Fe2ZnHgSb4 (P-3m1)

Fe2ZnHgSb4 was derived from FeZnSb2 (P-3m1) by making a 1 + 1 superlattice of Zn and Hg (0001) planes (on the ordered crystal's own axes).

The DFT code relaxed the cell in PBEsol, with the DFT code's soft PAW datasets, plane waves to 420 eV, Gaussian smearing of 0.1 eV. That geometry also served for r2SCAN. A copy was also relaxed with the machine-learned potential PET-OMat-S.

Computing times, on virtual CPUs of a shared Intel Xeon (Granite Rapids) server
Method | k-points | One run
PBEsol | 11×11×4 | 2.6 min on 2 CPUs
r2SCAN | 11×11×4 | 3.2 min on 2 CPUs
PET-OMat-S | n/a | under 1 s on 1 CPU
One run is the wall time to compute the 8-atom cell from scratch, at fixed geometry with those k-points, plus any analysis of its bands, orbitals and charges, which differs between methods.

The density of states is a broadened average over interpolated bands, and can be 20% or more from the value at the Fermi level itself. Bulk Fe2ZnHgSb4 (1 + 1 superlattice) was computed with parallel spins. At its relaxed geometry under PBEsol, the lower of two antiparallel starts ends within 15 meV per magnetic atom, so the true order is left open. The k-mesh alone can make changes of about 3% in the density of states, so its trend here is hardly resolved.

data_Fe2ZnHgSb4
_symmetry_space_group_name_H-M 'P-3m1'
_symmetry_Int_Tables_number 164
_cell_length_a 4.203
_cell_length_b 4.203
_cell_length_c 10.543
_cell_angle_alpha 90
_cell_angle_beta 90
_cell_angle_gamma 120
loop_
_atom_site_label
_atom_site_fract_x
_atom_site_fract_y
_atom_site_fract_z
Fe1 0 0 0.259
Hg1 0 0 0
Zn1 0 0 0.5
Sb1 0.3333 0.6667 0.1707
Sb2 0.6667 0.3333 0.36

Property | PBEsol | PET-OMat-S | r2SCAN
Formation energy (eV/atom) | 0.047 | 0.084 | n/a
Spin moment per atom (μB) | 0.27 | n/a | 0.41
Volume per atom (Å³) | 20.16 | 20.82 | n/a
Bulk modulus (GPa) | n/a | 76 | n/a
Density of states within 0.4 eV of E_F (states/eV per atom) | 0.80 | n/a | 0.58

It has no band gap in PBEsol, and the states at the Fermi level are mainly Fe d.

At 0 K, PET-OMat-S finds no imaginary vibration in a supercell of 32 atoms. In PBEsol it is unstable against its elements.